Relaxed structures: Cu2InAlO4

The Al and In atoms of Cu2InAlO4 were arranged in different patterns on the sites that they share. All patterns used one cell of 24 atoms with 6 of these sites, and the atoms and the lattice relaxed.

Cu2InAlO4 (P-3m1), relaxed in PBE (GPAW):
{"group": "P-3m1", "cell": {"a": 3.108, "c": 11.701}, "sites": [["Al", "1a", 0, 0, 0], ["Cu", "2d", "1/3", "2/3", 0.2386], ["In", "1b", 0, 0, 0.5], ["O", "2d", "1/3", "2/3", 0.0778], ["O", "2d", "1/3", "2/3", 0.3987]]}
